Relaxed structures: SrHfO3

A uniaxial stress strained SrHfO3 along [100]. Positive strain is tensile. Indices refer to the conventional cell of the ordered crystal (I4/mcm). The atoms and the rest of the lattice relaxed, so that the only stress is the imposed one.

SrHfO3 (I4/mcm), +0.75% uniaxial strain along [100], relaxed in PBE (VASP):
{"group": "Ibam", "cell": {"a": 5.766, "b": 5.822, "c": 8.314}, "sites": [["Hf", "4c", 0, 0, 0], ["O", "4a", 0, 0, 0.25], ["O", "8j", 0.1984, 0.3009, 0.5], ["Sr", "4b", 0, 0.5, 0.25]]}

SrHfO3 (I4/mcm), +1.5% uniaxial strain along [100], relaxed in PBE (VASP):
{"group": "Ibam", "cell": {"a": 5.754, "b": 5.865, "c": 8.304}, "sites": [["Hf", "4c", 0, 0, 0], ["O", "4a", 0, 0, 0.25], ["O", "8j", 0.199, 0.2998, 0], ["Sr", "4b", 0, 0.5, 0.25]]}

SrHfO3 (I4/mcm), +2.25% uniaxial strain along [100], relaxed in PBE (VASP):
{"group": "Ibam", "cell": {"a": 5.742, "b": 5.909, "c": 8.293}, "sites": [["Hf", "4c", 0, 0, 0], ["O", "4a", 0, 0, 0.25], ["O", "8j", 0.1995, 0.2987, 0], ["Sr", "4b", 0, 0.5, 0.25]]}

SrHfO3 (I4/mcm), +2.25% uniaxial strain along [100], other dimensions held, relaxed in PBE (VASP):
{"group": "Ibam", "cell": {"a": 5.779, "b": 5.909, "c": 8.325}, "sites": [["Hf", "4c", 0, 0, 0], ["O", "4a", 0, 0, 0.25], ["O", "8j", 0.2008, 0.2979, 0], ["Sr", "4b", 0, 0.5, 0.25]]}
